Relaxed structures: NbW2Mo

The Mo and W atoms of NbW2Mo were arranged in different patterns on the sites that they share. All patterns used one cell of 8 atoms with 6 of these sites, and the atoms and the lattice relaxed.

NbW2Mo (P2/m), relaxed in PBEsol (VASP):
{"group": "P2/m", "cell": {"a": 2.749, "b": 4.503, "c": 5.248, "beta": 100.21}, "sites": [["Mo", "1a", 0, 0, 0], ["Nb", "1g", 0.5, 0, 0.5], ["W", "2n", 0.2469, 0.5, 0.7515]]}

NbW2Mo (C2/m), C2/m order with 67% unlike pairs, relaxed in PBE (CP2K):
{"group": "C2/m", "cell": {"a": 5.545, "b": 9.052, "c": 5.568, "beta": 109.57}, "sites": [["Mo", "4i", 0.2485, 0.5, 0.2477], ["Nb", "4h", 0, 0.2488, 0.5], ["W", "4g", 0, 0.25, 0], ["W", "4i", 0.2488, 0, 0.2467]]}

NbW2Mo (C2/m), C2/m order with 44% unlike pairs, relaxed in PBEsol (VASP):
{"group": "C2/m", "cell": {"a": 5.492, "b": 8.967, "c": 5.51, "beta": 109.53}, "sites": [["Mo", "4i", 0.0007, 0, 0.7521], ["Nb", "4f", 0.25, 0.25, 0.5], ["W", "4e", 0.25, 0.25, 0], ["W", "4i", 0.0014, 0.5, 0.7519]]}

NbW2Mo (C2/m), C2/m order with 44% unlike pairs, relaxed in PBE (CP2K):
{"group": "C2/m", "cell": {"a": 5.545, "b": 9.052, "c": 5.567, "beta": 109.52}, "sites": [["Mo", "4i", 0.001, 0, 0.7529], ["Nb", "4f", 0.25, 0.25, 0.5], ["W", "4e", 0.25, 0.25, 0], ["W", "4i", 0.0017, 0.5, 0.7528]]}

NbW2Mo (Pm), relaxed in PBEsol (VASP):
{"group": "Pm", "cell": {"a": 2.746, "b": 4.483, "c": 5.271, "beta": 99.87}, "sites": [["Mo", "1b", 0.7495, 0.5, 0.2488], ["Nb", "1a", 0.5037, 0, 0.4991], ["W", "1a", 0.9975, 0, 0.9993], ["W", "1b", 0.2493, 0.5, 0.7528]]}
